Computed properties of Li4MgP2 (R-3m)

This crystal was derived from Li4HgP2 (R-3m; itself made from Na4HgP2 by substitution) by replacing Hg by Mg.

The geometry is from r2SCAN (VASP, 520 eV cutoff) under symmetry constraints. Values from PBEsol (VASP) and the machine-learned potential MACE-MPA-0 follow a separate relaxation.

Computing times, on virtual CPUs of a shared Intel Xeon server
Method | k-points | One run
r2SCAN (VASP) | 10×10×10 | not given
r2SCAN (GPAW) | 10×10×10 | 6.6 min on 8 CPUs
PBEsol (VASP) | 10×10×10 | not given
MACE-MPA-0 | n/a | under 1 s on 1 CPU
One run is the wall time to compute the 7-atom cell from scratch, at fixed geometry with those k-points, plus any analysis of its bands, orbitals and charges, which differs between methods.

The formation energy's elemental references include orthorhombic P.

The crystal is trigonal (R-3m). Its primitive cell in extended XYZ format, in Å:
7
Lattice="2.1781 3.7726 0 4.3563 0 0 -2.1781 -1.2575 -8.0676" pbc="T T T"
Li 0 0 -4.931
Li 2.178 1.258 -2.192
Li 4.356 2.515 -3.137
Li 2.178 1.258 -5.876
P 4.356 2.515 -5.696
P 0 0 -2.371
Mg 0 0 0

Property | Method and value
Band gap (eV) | r2SCAN gives 1.16, PBEsol gives 0.68
Formation energy (eV/atom) | r2SCAN gives −0.676, PBEsol gives −0.550, MACE-MPA-0 gives −0.563
Volume per atom (Å³) | r2SCAN gives 18.94, PBEsol gives 18.66, MACE-MPA-0 gives 19.27
Bulk modulus (GPa) | MACE-MPA-0 gives 36
Harmonic-mean electron mass (m_e) | r2SCAN gives 0.228, PBEsol gives 0.173
Harmonic-mean hole mass (m_e) | r2SCAN gives 0.80, PBEsol gives 0.78

In r2SCAN the gap is indirect; the valence edge is mainly P p; the conduction edge is mainly P s and P p.

At 0 K, MACE-MPA-0 finds no imaginary vibration in a supercell of 28 atoms.